Relaxed structures: Sc3InN

The amount of Pb in Sc3InN was varied, by putting it in place of one In atom in cells of 40 and 20 atoms. In each cell the atoms and the lattice relaxed.

Pb substituting for In in Sc3InN (Pm-3m), 12.5% Pb, relaxed in PBE:
{"group": "Pm-3m", "cell": {"a": 8.943}, "sites": [["In", "1b", 0.5, 0.5, 0.5], ["In", "3c", 0, 0.5, 0.5], ["In", "3d", 0, 0, 0.5], ["N", "8g", 0.25, 0.25, 0.25], ["Pb", "1a", 0, 0, 0], ["Sc", "12i", 0, 0.2515, 0.2515], ["Sc", "12j", 0.2502, 0.2502, 0.5]]}

Pb substituting for In in Sc3InN (Pm-3m), 25% Pb, relaxed in PBE:
{"group": "Im-3m", "cell": {"a": 8.947}, "sites": [["In", "6b", 0, 0, 0.5], ["N", "8c", 0.25, 0.25, 0.25], ["Pb", "2a", 0, 0, 0], ["Sc", "24h", 0, 0.2513, 0.2513]]}
